Relaxed structures: SiGe

In SiGe, every Si atom was replaced by Ti, Sn or Ta. Each began in the structure of SiGe, and the atoms and the lattice relaxed within its symmetry.

TiGe (F-43m), unstable to distortion according to a learned potential, relaxed in LDA:
{"group": "F-43m", "cell": {"a": 5.696}, "sites": [["Ge", "4d", 0.25, 0.25, 0.75], ["Ti", "4a", 0, 0, 0]]}

SnGe (F-43m), relaxed in LDA:
{"group": "F-43m", "cell": {"a": 6.058}, "sites": [["Ge", "4d", 0.25, 0.25, 0.75], ["Sn", "4a", 0, 0, 0]]}

TaGe (F-43m), unstable to distortion according to a learned potential, relaxed in LDA:
{"group": "F-43m", "cell": {"a": 5.729}, "sites": [["Ge", "4d", 0.25, 0.25, 0.75], ["Ta", "4a", 0, 0, 0]]}
